Crystal record: Ag2PbS3 (Cc)

This crystal was built from Ag2GeS3 (Imm2) by rearranging the Ge and Ag atoms into a pattern of space group Cc, then replacing Ge by Pb.

How was it computed?
The geometry is from r2SCAN (VASP, 500 eV cutoff) under symmetry constraints. Single-point runs followed with r2SCAN+rVV10 (VASP). Values from PBEsol (VASP) and the machine-learned potential PET-OMat-S follow a separate relaxation.

Computing times, on virtual CPUs of a shared Intel Xeon server
Method | k-points | One run
r2SCAN (VASP) | 5×5×5 | not given
r2SCAN (GPAW) | 5×5×5 | 4.8 min on 8 CPUs
PBEsol (VASP) | 5×5×5 | not given
r2SCAN+rVV10 (VASP) | 5×5×5 | not given
HSE06 (VASP) | 3×3×3 | not given
PET-OMat-S | n/a | under 1 s on 1 CPU
One run is the wall time to compute the 12-atom cell from scratch, at fixed geometry with those k-points, plus any analysis of its bands, orbitals and charges, which differs between methods.

Spin-orbit coupling is left out of the properties listed below, though the crystal holds Pb. The formation energy's elemental references include the S8 molecule. The density of states is a broadened average over interpolated bands, and can be 20% or more from the value at the Fermi level itself.

What does the calculation predict?
Property | r2SCAN | PBEsol | PET-OMat-S | r2SCAN+rVV10
Band gap (eV) | 0.02 | 0.00 | n/a | 0.00
Formation energy (eV/atom) | −0.171 | −0.089 | −0.104 | n/a
Volume per atom (Å³) | 25.35 | 24.47 | 25.96 | n/a
Bulk modulus (GPa) | n/a | n/a | 47 | n/a
Density of states within 0.4 eV of E_F (states/eV per atom) | n/a | 0.40 | n/a | 0.27

What is known of its stability?
At 0 K, PET-OMat-S finds no imaginary vibration at the zone centre.

Where are the atoms?
The crystal is monoclinic (Cc). Its primitive cell in POSCAR format:
Ag2PbS3
1.0
2.0664 -6.2309 2.9417
-2.0664 -6.2309 -2.9417
4.1514 0 -5.9035
S Ag Pb
6 4 2
Direct
0.366 0.6306 0.1212
0.8694 0.134 0.6212
0.0468 0.2811 0.1294
0.5369 0.7946 0.6258
0.7054 0.9631 0.1258
0.2189 0.4532 0.6294
0.994 0.0083 0.9904
0.4917 0.506 0.4904
0.3222 0.3397 0.0029
0.1603 0.1778 0.5029
0.8507 0.8286 0.5135
0.6714 0.6493 0.0135